Pd4InGa5 (Cm)

This crystal was built from Pd2In3 (P-3m1) by replacing 83.3% of the In by Ga in an ordered pattern.

How was it computed?
r2SCAN: meta-GGA DFT (VASP), gave the structure
SevenNet-l3i5: machine-learned potential, relaxed for itself

Computing times, on virtual CPUs of a shared Intel Xeon server
Method | k-points | One run
r2SCAN (VASP) | 7×7×7 | not given
r2SCAN (GPAW) | 7×7×7 | 11 min on 8 CPUs
SevenNet-l3i5 | n/a | under 1 s on 1 CPU
One run is the wall time to compute the 10-atom cell from scratch, at fixed geometry with those k-points, plus any analysis of its bands, orbitals and charges, which differs between methods.

The density of states is a broadened average over interpolated bands, and can be 20% or more from the value at the Fermi level itself.

Where are the atoms?
The crystal is monoclinic, Cm (No. 8), with a = 12.901 Å, b = 4.281 Å, c = 7.435 Å, β = 124.9°. Its sites are Pd 2a (0.0776, 0, 0.406), 2a (0.5722, 0, 0.910), 2a (0.9185, 0, 0.584), 2a (0.4345, 0, 0.105); Ga 2a (0.9926, 0, 0.992), 2a (0.4968, 0, 0.498), 2a (0.3202, 0, 0.645), 2a (0.8231, 0, 0.164), 2a (0.6801, 0, 0.345); In 2a (0.1843, 0, 0.850).

What is known of its stability?
At 0 K, SevenNet-l3i5 finds no imaginary vibration in a supercell of 80 atoms. Its r2SCAN energy of mixing from Pd2In3 and Pd2Ga3 in the P-3m1 structure is +11 meV/atom.

What does the calculation predict?
Formation energy (eV/atom): r2SCAN gives −0.533, SevenNet-l3i5 gives −0.523
Volume per atom (Å³): r2SCAN gives 16.84, SevenNet-l3i5 gives 17.57
Bulk modulus (GPa): SevenNet-l3i5 gives 98
Density of states within 0.4 eV of E_F (states/eV per atom): r2SCAN gives 0.26

It has no band gap in r2SCAN.